Trigonal BaSrSn2F12 from first principles

BaSrSn2F12 was derived from BaSnF6 (R-3m) by replacing 50% of the Ba by Sr in an ordered pattern.

We optimised the atoms and lattice with plane-wave HSE06 in VASP, keeping the symmetry. We then ran MS2 (GPAW) on the result. For comparison we relaxed it with r2SCAN (VASP) and the machine-learned potential PET-MAD-S 1.6.

Computing times, on virtual CPUs of a shared Intel Xeon server
Method | k-points | One run
HSE06 (VASP) | 2×2×2 | not given
r2SCAN (VASP) | 4×4×4 | not given
MS2 (GPAW) | 4×4×4 | 11 min on 6 CPUs
mBEEF (VASP) | 4×4×4 | not given
HSE06+BSE (VASP) | 3×3×3 | not given
PET-MAD-S 1.6 | n/a | under 1 s on 1 CPU
One run is the wall time to compute the 16-atom cell from scratch, at fixed geometry with those k-points, plus any analysis of its bands, orbitals and charges, which differs between methods. Semilocal runs correct the energies, forces and stresses of HSE06 (VASP) for a coarse k-mesh, and a single run's time leaves them out. The time of a method with +BSE in its name includes its semilocal bands and screening, but not the run whose gap it borrows.

Optical values are for the mean permittivity over polarisations, from direct transitions, broadened by 0.1 eV or more, and lack excitons, local fields and phonons. They have a k-mesh of their own (8×8×8), which can leave them a few per cent off. For HSE06 they come from its own bands, often on a coarser mesh. The onset of absorption is not the band gap. In tests on known crystals, it was typically 23% too low in PBEsol and 8% too low in r2SCAN, but 9% too high with the hybrid HSE06. In tests on transparent crystals, the index at 589 nm was typically 11% too high in PBEsol and 6% too high in r2SCAN, and 3 or 4% off with the hybrid HSE06. The HSE06 k-mesh is coarse, which can put its gap about 0.1 eV off.

data_BaSrSn2F12
_symmetry_space_group_name_H-M 'R-3m'
_symmetry_Int_Tables_number 166
_cell_length_a 7.435
_cell_length_b 7.435
_cell_length_c 14.787
_cell_angle_alpha 90
_cell_angle_beta 90
_cell_angle_gamma 120
loop_
_atom_site_label
_atom_site_fract_x
_atom_site_fract_y
_atom_site_fract_z
F1 0.4237 0.2119 0.0098
F2 0.1186 0.2371 0.1577
Sn1 0 0 0.2428
Sr1 0 0 0
Ba1 0 0 0.5

Sn has 6 F at 1.97 to 1.98 Å.

Property | Method and value
Band gap (eV) | HSE06 gives 7.38, r2SCAN gives 5.86, MS2 gives 5.62
Formation energy (eV/atom) | HSE06 gives −3.185, r2SCAN gives −3.340, PET-MAD-S 1.6 gives −3.358
Volume per atom (Å³) | HSE06 gives 14.75, r2SCAN gives 14.39, PET-MAD-S 1.6 gives 14.43
Onset of strong absorption (10 per μm), in eV | HSE06 gives 8.42, r2SCAN gives 7.01
Reflectance at 589 nm (%) | HSE06 gives 3.3, r2SCAN gives 4.1
Refractive index at 589 nm | HSE06 gives 1.44, r2SCAN gives 1.51

In HSE06 the gap is direct in this ordered cell; the valence edge is mainly F p; the conduction edge is mainly Sn s and F p. Excitons were added by the Bethe-Salpeter equation (HSE06+BSE, in VASP), on PBEsol bands moved rigidly to the gap of HSE06. A supercell's folded zone can make an indirect gap and its exciton count as direct. In tests, such excitons' binding energies lay up to 35% above those of published calculations. The ions are held still. In a polar crystal their screening weakens the real binding, at times severalfold if it is well under 1 eV. The equation's k-mesh and limited bands can put its refractive index 5% off, or 10% near the absorption edge. HSE06's gap is often 1 to 3 eV too narrow in a wide-gap crystal, and about 1 eV in a thin film, which puts the excitons too low by as much, and an index up to 15% too high. In HSE06+BSE, the lowest direct exciton's binding energy is 2.05 eV, the lowest bright exciton's energy is 6.02 eV, the onset of strong absorption is 5.84 eV and the mean refractive index at 589 nm is 1.57. The binding energy counts from the smallest direct gap, and that exciton is dark or weak.

At 0 K, PBEsol in the program GPAW finds it unstable, with imaginary vibration at the zone centre (down to 41i cm⁻¹).